Hexagonal Co4InZn from first principles

Co4InZn was derived from Ni4InGa (P-6m2; itself made from Ni2In by substitution) by replacing Ni by Co, then replacing Ga by Zn.

Method
VASP relaxed the cell in LDA, with PBE PAW potentials (Co, Zn, In_d), a 450 eV cutoff, Gaussian smearing of 0.1 eV. A copy was also relaxed with the machine-learned potential PET-OMat-S.

Computing times, on virtual CPUs of a shared server
Method | k-points | One run
LDA (VASP) | 10×10×8 | 2.4 min on 2 CPUs
PET-OMat-S | n/a | under 1 s on 1 CPU
One run is the wall time to compute the 6-atom cell from scratch, at fixed geometry with those k-points, plus any analysis of its bands, orbitals and charges, which differs between methods.

A machine-learned potential finds that this structure, once disturbed, distorts and gains at least 115 meV per atom. The density of states is a broadened average over interpolated bands, and can be 20% or more from the value at the Fermi level itself. Bulk Co4InZn was computed with parallel spins. At its relaxed geometry under LDA, one antiparallel start ends about 25 meV per magnetic atom higher, and no other order was tried.

Structure
The crystal is hexagonal (P-6m2). Its primitive cell in extended XYZ format, in Å:
6
Lattice="4.13 0 0 -2.065 3.5767 0 0 0 4.8684" pbc="T T T"
Co 0 0 1.138
Co 0 0 3.731
Co 2.065 1.192 2.434
Co 0 2.384 0
Zn 2.065 1.192 0
In 0 2.384 2.434

Stability
At 0 K, PET-OMat-S finds it unstable, with imaginary vibration at the zone centre (down to 110i cm⁻¹). In LDA it is unstable against its elements.

Properties
Property | Method and value
Formation energy (eV/atom) | LDA gives 0.237, PET-OMat-S gives 0.256
Spin moment per atom (μB) | LDA gives 0.68
Volume per atom (Å³) | LDA gives 11.99, PET-OMat-S gives 13.08
Bulk modulus (GPa) | PET-OMat-S gives 142
Density of states at E_F (states/eV per atom) | LDA gives 1.64

It has no band gap in LDA, and the states at the Fermi level are mainly Co d.